Relaxed structures: MoWS4

One point defect at a time was put into strained MoWS4: Mo-on-S antisite (next to 3 Mo); S vacancy (next to 3 W); Mo interstitial. The perfect cell has 24 atoms. Its lattice was held, and the atoms relaxed.

MoWS4 (P-6m2), under -1% of biaxial strain in the (0001) plane, relaxed in rev-vdW-DF2 (VASP):
{"group": "P-6m2", "cell": {"a": 3.119, "c": 12.457}, "sites": [["Mo", "1e", "2/3", "1/3", 0], ["S", "2h", "1/3", "2/3", 0.1273], ["S", "2i", "2/3", "1/3", 0.3719], ["W", "1d", "1/3", "2/3", 0.5]]}

A neutral Mo-on-S antisite (next to 3 Mo) in MoWS4 (P-6m2), under -1% of biaxial strain in the (0001) plane, 24-atom cell, spin-polarized, relaxed in rev-vdW-DF2 (VASP):
{"group": "P3m1", "cell": {"a": 6.239, "c": 12.457}, "sites": [["Mo", "1a", 0, 0, 0.5886], ["Mo", "1c", "2/3", "1/3", 0.7488], ["Mo", "3d", 0.1648, 0.3296, 0.7491], ["S", "1a", 0, 0, 0.8758], ["S", "1c", "2/3", "1/3", 0.126], ["S", "1c", "2/3", "1/3", 0.3829], ["S", "3d", 0.1653, 0.3306, 0.3828], ["S", "3d", 0.1673, 0.3345, 0.1257], ["S", "3d", 0.5006, 0.0011, 0.8762], ["S", "3d", 0.5024, 0.0048, 0.6198], ["W", "1a", 0, 0, 0.2528], ["W", "3d", 0.5003, 0.0007, 0.2547]]}

A neutral S vacancy (next to 3 W) in MoWS4 (P-6m2), under -1% of biaxial strain in the (0001) plane, 24-atom cell, relaxed in rev-vdW-DF2 (VASP):
{"group": "P3m1", "cell": {"a": 6.239, "c": 12.457}, "sites": [["Mo", "1b", "1/3", "2/3", 0.7493], ["Mo", "3d", 0.3333, 0.1666, 0.7489], ["S", "1b", "1/3", "2/3", 0.12], ["S", "1c", "2/3", "1/3", 0.6217], ["S", "1c", "2/3", "1/3", 0.8762], ["S", "3d", 0.1665, 0.333, 0.8763], ["S", "3d", 0.167, 0.334, 0.6218], ["S", "3d", 0.3277, 0.1639, 0.1243], ["S", "3d", 0.3345, 0.1673, 0.3784], ["W", "1c", "2/3", "1/3", 0.2513], ["W", "3d", 0.1717, 0.3434, 0.2505]]}

A neutral Mo interstitial in MoWS4 (P-6m2), under -1% of biaxial strain in the (0001) plane, 24-atom cell, spin-polarized, relaxed in rev-vdW-DF2 (VASP):
{"group": "P3m1", "cell": {"a": 6.239, "c": 12.457}, "sites": [["Mo", "1b", "1/3", "2/3", 0.4978], ["Mo", "1b", "1/3", "2/3", 0.7437], ["Mo", "3d", 0.3437, 0.1719, 0.7463], ["S", "1a", 0, 0, 0.1127], ["S", "1a", 0, 0, 0.3758], ["S", "1c", "2/3", "1/3", 0.6155], ["S", "1c", "2/3", "1/3", 0.8774], ["S", "3d", 0.0016, 0.5008, 0.1178], ["S", "3d", 0.1614, 0.3228, 0.6162], ["S", "3d", 0.1679, 0.3357, 0.8715], ["S", "3d", 0.5044, 0.0089, 0.3742], ["W", "1b", "1/3", "2/3", 0.2459], ["W", "3d", 0.3246, 0.1623, 0.2446]]}
